Magnetic moments of Mn5NiO8 (P1)

The starting structure is that of Fe5ZnO8 (F-43m), with Zn replaced by Ni, and Fe replaced by Mn.

VASP relaxed the atoms and the lattice in PBE+U, with PBE PAW potentials (O, Mn_pv, Ni_pv), a 520 eV cutoff, Gaussian smearing of 0.05 eV, U = 3.9 eV on Mn d, U = 6.2 eV on Ni d and 5×5×5 k-points along the computed cell's own vectors. r2SCAN was run once at that geometry, with no U, from the same starting spins. The spins are collinear and spin–orbit coupling is left out, so no moment has an orbital part. An atom's moment is the part within a sphere round it, so the atoms' moments needn't add up to the cell's. In a test, such moments on V to Ni lay typically 0.2 to 0.4 μB from measured ordered moments. In a test, a search of spin orders like the one below ended with antiparallel spins for three in four known antiferromagnets, and with parallel ones for seven in eight ferromagnets.

Computing times, on virtual CPUs of a shared Intel Xeon server
Method | k-points | Work | Runs | Total CPU time
PBE+U (VASP) | 5×5×5 | 1 cell of 14 atoms, relaxed | 77 | 53 h
r2SCAN (VASP) | 5×5×5 | 1 cell of 14 atoms, fixed geometry | 1 | 2.4 h
A total includes any relaxation, mostly from another method's geometry, and further runs for band edges, spin states, other properties or references, whose cells and meshes can differ.

The relaxed crystal lies within 0.1 Å of the higher symmetry I-4. In a test of crystals so near a higher symmetry, about one in twenty had stopped over 1 meV per atom short of its minimum. The PBE+U formation energy is against the pure elements, each relaxed by the same method but with no U on Mn or Ni. It includes the fitted corrections of Wang et al. (2021) that the Materials Project uses: −0.687 eV for each O, −1.668 eV for each Mn and −2.541 eV for each Ni. In a test on known compounds, such values lay typically 0.05 eV per atom from measured enthalpies, and over 0.18 in one case of ten. It doesn't show whether the crystal is stable against other compounds.

Property | Method and value
Net spin moment of the 14-atom cell | PBE+U gives 9.00 μB, r2SCAN gives 9.00 μB
Formation energy | PBE+U gives −1.890 eV/atom
Volume | PBE+U gives 11.41 Å³ per atom

In PBE+U the state given has antiparallel spins that don't cancel, and a gap at the computed k-points. Its spins started with sizes of 5 μB on Mn and 3 μB on Ni. The crystal was first relaxed from a start with parallel spins, and two other patterns of signs were then tried at that geometry. The lower lay 141 meV per atom of Mn or Ni below the first state, so it was relaxed in its turn and was taken further. The first had parallel spins, with a net moment of 23.68 μB for this cell. An order that wasn't tried may lie lower. While the symmetry was kept, the lowest of these states had partly filled d levels and no gap. So it was relaxed again with no symmetry, which lets the d orbitals fill otherwise. That lowered it by 113 meV per atom, and gave the structure and values here. The orders weren't compared again. Any distortions of under 0.02 Å were then averaged out. The crystal started in the space group F-43m and ended in P1. That change may belong to this one state at 0 K, and need not be seen in a sample.

The crystal is triclinic, P1 (No. 1), with a = 6.030 Å, b = 6.039 Å, c = 6.046 Å, α = 118.5°, β = 91.9°, γ = 118.6°. These and the sites are of the conventional cell, and the computed one has 14 atoms.

Element | Site | Position | Spin moment in PBE+U (μB) | Spin moment in r2SCAN (μB)
O | 1a | 0.6672, 0.7417, 0.8618 | −0.02 | 0.02
O | 1a | 0.1268, 0.2646, 0.9268 | −0.02 | 0.02
O | 1a | 0.1440, 0.8084, 0.8756 | −0.02 | 0.02
O | 1a | 0.0752, 0.1974, 0.3371 | −0.01 | 0.03
O | 1a | 0.6798, 0.3009, 0.9094 | −0.04 | −0.02
O | 1a | 0.6119, 0.7082, 0.3768 | −0.04 | −0.03
O | 1a | 0.6233, 0.2359, 0.3308 | −0.04 | −0.04
O | 1a | 0.0948, 0.7638, 0.3842 | −0.03 | −0.02
Mn | 1a | 0.2525, 0.5027, 0.7497 | −4.55 | −4.41
Mn | 1a | 0.8802, 0.7579, 0.6261 | 3.85 | 3.72
Mn | 1a | 0.8786, 0.7505, 0.1227 | 3.86 | 3.72
Mn | 1a | 0.8752, 0.2494, 0.1270 | 3.86 | 3.73
Mn | 1a | 0.3767, 0.2550, 0.1293 | 3.86 | 3.73
Ni | 1a | 0.4999, 0.0035, 0.5054 | −1.80 | −1.63